Relaxed structures: EuPt2

In EuPt2, a fraction x of the Pt atoms was replaced by Ir. Every composition used one cell of 6 atoms with 4 of these sites, and the atoms and the lattice relaxed.

EuPt2 (Fd-3m), spin-polarized, relaxed in PBEsol (VASP):
{"group": "Fd-3m", "origin": 2, "cell": {"a": 7.66}, "sites": [["Eu", "8a", 0.125, 0.125, 0.125], ["Pt", "16d", 0, 0, 0.5]]}

EuPt2 (Fd-3m), spin-polarized, relaxed in r2SCAN (VASP):
{"group": "Fd-3m", "origin": 2, "cell": {"a": 7.742}, "sites": [["Eu", "8a", 0.125, 0.125, 0.125], ["Pt", "16d", 0, 0, 0.5]]}

Eu2IrPt3 (R-3m), spin-polarized, relaxed in r2SCAN (VASP):
{"group": "R-3m", "cell": {"a": 5.443, "c": 13.367}, "sites": [["Eu", "6c", 0, 0, 0.1264], ["Ir", "3b", 0, 0, 0.5], ["Pt", "9e", 0, 0.5, 0]]}

EuIrPt (Imma), spin-polarized, relaxed in r2SCAN (VASP):
{"group": "Imma", "cell": {"a": 5.378, "b": 5.431, "c": 7.738}, "sites": [["Eu", "4e", 0, 0.25, 0.6225], ["Ir", "4c", 0.25, 0.25, 0.25], ["Pt", "4a", 0, 0, 0]]}

Eu2Ir3Pt (R-3m), spin-polarized, relaxed in r2SCAN (VASP):
{"group": "R-3m", "cell": {"a": 5.384, "c": 13.361}, "sites": [["Eu", "6c", 0, 0, 0.1237], ["Ir", "9e", 0, 0.5, 0], ["Pt", "3b", 0, 0, 0.5]]}

EuIr2 (Fd-3m), spin-polarized, relaxed in PBEsol (VASP):
{"group": "Fd-3m", "origin": 2, "cell": {"a": 7.55}, "sites": [["Eu", "8a", 0.125, 0.125, 0.125], ["Ir", "16d", 0, 0, 0.5]]}

EuIr2 (Fd-3m), spin-polarized, relaxed in r2SCAN (VASP):
{"group": "Fd-3m", "origin": 2, "cell": {"a": 7.621}, "sites": [["Eu", "8a", 0.125, 0.125, 0.125], ["Ir", "16d", 0, 0, 0.5]]}
